Relaxed structures: MgCdZnTe3

In MgCdZnTe3, one Te atom in 18 (next to 4 Cd) was replaced by Sb, I or Bi. All runs used one cell of 36 atoms, in which the atoms and the lattice relaxed.

Sb substituting for Te (next to 4 Cd) in MgCdZnTe3 (P3m1), 1 in 18, spin-polarized, relaxed in r2SCAN:
{"group": "P31m", "cell": {"a": 7.756, "c": 22.408}, "sites": [["Cd", "1a", 0, 0, 0.3384], ["Cd", "2b", "1/3", "2/3", 0.3405], ["Cd", "3c", 0, 0.6755, 0.1649], ["Mg", "1a", 0, 0, 0.9953], ["Mg", "2b", "1/3", "2/3", 0.9941], ["Mg", "3c", 0, 0.6673, 0.8251], ["Sb", "1a", 0, 0, 0.2158], ["Te", "1a", 0, 0, 0.5435], ["Te", "1a", 0, 0, 0.8702], ["Te", "2b", "1/3", "2/3", 0.2137], ["Te", "2b", "1/3", "2/3", 0.5441], ["Te", "2b", "1/3", "2/3", 0.8694], ["Te", "3c", 0, 0.6653, 0.0387], ["Te", "3c", 0, 0.667, 0.6998], ["Te", "3c", 0, 0.6672, 0.3891], ["Zn", "1a", 0, 0, 0.6623], ["Zn", "2b", "1/3", "2/3", 0.6628], ["Zn", "3c", 0, 0.6659, 0.5075]]}

Sb substituting for Te (next to 4 Cd) in MgCdZnTe3 (P3m1), 1 in 18, spin-polarized, relaxed in PBEsol:
{"group": "P31m", "cell": {"a": 7.691, "c": 22.252}, "sites": [["Cd", "1a", 0, 0, 0.3387], ["Cd", "2b", "1/3", "2/3", 0.3404], ["Cd", "3c", 0, 0.675, 0.166], ["Mg", "1a", 0, 0, 0.9961], ["Mg", "2b", "1/3", "2/3", 0.9945], ["Mg", "3c", 0, 0.6676, 0.8243], ["Sb", "1a", 0, 0, 0.2164], ["Te", "1a", 0, 0, 0.5427], ["Te", "1a", 0, 0, 0.8707], ["Te", "2b", "1/3", "2/3", 0.2142], ["Te", "2b", "1/3", "2/3", 0.5435], ["Te", "2b", "1/3", "2/3", 0.8695], ["Te", "3c", 0, 0.6649, 0.0403], ["Te", "3c", 0, 0.6671, 0.6986], ["Te", "3c", 0, 0.6672, 0.3888], ["Zn", "1a", 0, 0, 0.6615], ["Zn", "2b", "1/3", "2/3", 0.6622], ["Zn", "3c", 0, 0.6657, 0.5071]]}

I substituting for Te (next to 4 Cd) in MgCdZnTe3 (P3m1), 1 in 18, relaxed in r2SCAN:
{"group": "P31m", "cell": {"a": 7.84, "c": 22.329}, "sites": [["Cd", "1a", 0, 0, 0.3545], ["Cd", "2b", "1/3", "2/3", 0.3429], ["Cd", "3c", 0, 0.6469, 0.1619], ["I", "1a", 0, 0, 0.2142], ["Mg", "1a", 0, 0, 0.9928], ["Mg", "2b", "1/3", "2/3", 0.9921], ["Mg", "3c", 0, 0.667, 0.8235], ["Te", "1a", 0, 0, 0.5425], ["Te", "1a", 0, 0, 0.8684], ["Te", "2b", "1/3", "2/3", 0.2144], ["Te", "2b", "1/3", "2/3", 0.5438], ["Te", "2b", "1/3", "2/3", 0.8679], ["Te", "3c", 0, 0.6613, 0.3898], ["Te", "3c", 0, 0.6667, 0.0364], ["Te", "3c", 0, 0.667, 0.6985], ["Zn", "1a", 0, 0, 0.6628], ["Zn", "2b", "1/3", "2/3", 0.6636], ["Zn", "3c", 0, 0.6649, 0.5116]]}

I substituting for Te (next to 4 Cd) in MgCdZnTe3 (P3m1), 1 in 18, relaxed in PBEsol:
{"group": "P31m", "cell": {"a": 7.778, "c": 22.139}, "sites": [["Cd", "1a", 0, 0, 0.3535], ["Cd", "2b", "1/3", "2/3", 0.3429], ["Cd", "3c", 0, 0.6486, 0.1633], ["I", "1a", 0, 0, 0.2145], ["Mg", "1a", 0, 0, 0.9935], ["Mg", "2b", "1/3", "2/3", 0.993], ["Mg", "3c", 0, 0.6669, 0.823], ["Te", "1a", 0, 0, 0.5417], ["Te", "1a", 0, 0, 0.8686], ["Te", "2b", "1/3", "2/3", 0.2149], ["Te", "2b", "1/3", "2/3", 0.543], ["Te", "2b", "1/3", "2/3", 0.8682], ["Te", "3c", 0, 0.6615, 0.3895], ["Te", "3c", 0, 0.6668, 0.038], ["Te", "3c", 0, 0.6669, 0.6972], ["Zn", "1a", 0, 0, 0.6621], ["Zn", "2b", "1/3", "2/3", 0.663], ["Zn", "3c", 0, 0.6651, 0.5111]]}

Bi substituting for Te (next to 4 Cd) in MgCdZnTe3 (P3m1), 1 in 18, spin-polarized, relaxed in r2SCAN:
{"group": "P31m", "cell": {"a": 7.767, "c": 22.458}, "sites": [["Bi", "1a", 0, 0, 0.2177], ["Cd", "1a", 0, 0, 0.3435], ["Cd", "2b", "1/3", "2/3", 0.3406], ["Cd", "3c", 0, 0.6702, 0.1634], ["Mg", "1a", 0, 0, 0.9948], ["Mg", "2b", "1/3", "2/3", 0.993], ["Mg", "3c", 0, 0.6677, 0.8248], ["Te", "1a", 0, 0, 0.5435], ["Te", "1a", 0, 0, 0.87], ["Te", "2b", "1/3", "2/3", 0.2137], ["Te", "2b", "1/3", "2/3", 0.5447], ["Te", "2b", "1/3", "2/3", 0.8687], ["Te", "3c", 0, 0.6643, 0.3899], ["Te", "3c", 0, 0.6648, 0.0375], ["Te", "3c", 0, 0.6673, 0.6998], ["Zn", "1a", 0, 0, 0.6621], ["Zn", "2b", "1/3", "2/3", 0.6632], ["Zn", "3c", 0, 0.665, 0.5082]]}

Bi substituting for Te (next to 4 Cd) in MgCdZnTe3 (P3m1), 1 in 18, spin-polarized, relaxed in PBEsol:
{"group": "P31m", "cell": {"a": 7.702, "c": 22.302}, "sites": [["Bi", "1a", 0, 0, 0.2181], ["Cd", "1a", 0, 0, 0.3437], ["Cd", "2b", "1/3", "2/3", 0.3406], ["Cd", "3c", 0, 0.6693, 0.1644], ["Mg", "1a", 0, 0, 0.996], ["Mg", "2b", "1/3", "2/3", 0.9932], ["Mg", "3c", 0, 0.6684, 0.824], ["Te", "1a", 0, 0, 0.5427], ["Te", "1a", 0, 0, 0.8708], ["Te", "2b", "1/3", "2/3", 0.2143], ["Te", "2b", "1/3", "2/3", 0.5442], ["Te", "2b", "1/3", "2/3", 0.8686], ["Te", "3c", 0, 0.6641, 0.039], ["Te", "3c", 0, 0.6642, 0.3897], ["Te", "3c", 0, 0.6675, 0.6986], ["Zn", "1a", 0, 0, 0.6612], ["Zn", "2b", "1/3", "2/3", 0.6626], ["Zn", "3c", 0, 0.6649, 0.5078]]}
